Relaxed structures: Nb

The outermost plane of Nb on both faces of a (001) film of Nb was replaced by Ti, Mo or Ta. The film has 6 atoms in its cell. They relaxed, at the in-plane lattice that an earlier step gave it.

A (001) film of Nb, about 14 Å thick, relaxed in PBEsol:
6
Lattice="2.8464 0 0 -1.4232 2.6295 0 0 0 24.9188" pbc="T T F"
Nb 0.712 1.315 6.634
Nb 0 0 8.868
Nb 0.712 1.315 11.225
Nb -0.712 1.315 13.694
Nb 0 0 16.05
Nb -0.712 1.315 18.285

A (001) film of Nb, about 14 Å thick, relaxed in r2SCAN:
6
Lattice="2.8464 0 0 -1.4232 2.6295 0 0 0 24.9188" pbc="T T F"
Nb 0.712 1.315 6.499
Nb 0 0 8.794
Nb 0.712 1.315 11.207
Nb -0.712 1.315 13.712
Nb 0 0 16.125
Nb -0.712 1.315 18.42

A (001) film of Nb, about 14 Å thick, with Ti for the outermost Nb, spin-polarized, relaxed in PBEsol:
6
Lattice="2.8464 0 0 -1.4232 2.6295 0 0 0 24.6515" pbc="T T F"
Ti 0.712 1.315 6.542
Nb 0 0 8.736
Nb 0.712 1.315 11.094
Nb -0.712 1.315 13.557
Nb 0 0 15.915
Ti -0.712 1.315 18.109

A (001) film of Nb, about 14 Å thick, with Ti for the outermost Nb, spin-polarized, relaxed in r2SCAN (doubtful):
6
Lattice="2.8464 0 0 -1.4232 2.6295 0 0 0 24.6515" pbc="T T F"
Ti 0.712 1.315 6.385
Nb 0 0 8.645
Nb 0.712 1.315 11.074
Nb -0.712 1.315 13.578
Nb 0 0 16.006
Ti -0.712 1.315 18.266

A (001) film of Nb, about 14 Å thick, with Mo for the outermost Nb, relaxed in PBEsol:
6
Lattice="2.8464 0 0 -1.4232 2.6295 0 0 0 24.6515" pbc="T T F"
Mo 0.712 1.315 6.699
Nb 0 0 8.736
Nb 0.712 1.315 11.103
Nb -0.712 1.315 13.549
Nb 0 0 15.915
Mo -0.712 1.315 17.952

A (001) film of Nb, about 14 Å thick, with Mo for the outermost Nb, relaxed in r2SCAN:
6
Lattice="2.8464 0 0 -1.4232 2.6295 0 0 0 24.6515" pbc="T T F"
Mo 0.712 1.315 6.61
Nb 0 0 8.671
Nb 0.712 1.315 11.085
Nb -0.712 1.315 13.566
Nb 0 0 15.981
Mo -0.712 1.315 18.042

A (001) film of Nb, about 14 Å thick, with Ta for the outermost Nb, relaxed in PBEsol:
6
Lattice="2.8464 0 0 -1.4232 2.6295 0 0 0 24.6515" pbc="T T F"
Ta 0.712 1.315 6.452
Nb 0 0 8.726
Nb 0.712 1.315 11.094
Nb -0.712 1.315 13.557
Nb 0 0 15.926
Ta -0.712 1.315 18.2

A (001) film of Nb, about 14 Å thick, with Ta for the outermost Nb, relaxed in r2SCAN:
6
Lattice="2.8464 0 0 -1.4232 2.6295 0 0 0 24.6515" pbc="T T F"
Ta 0.712 1.315 6.326
Nb 0 0 8.649
Nb 0.712 1.315 11.076
Nb -0.712 1.315 13.576
Nb 0 0 16.002
Ta -0.712 1.315 18.326
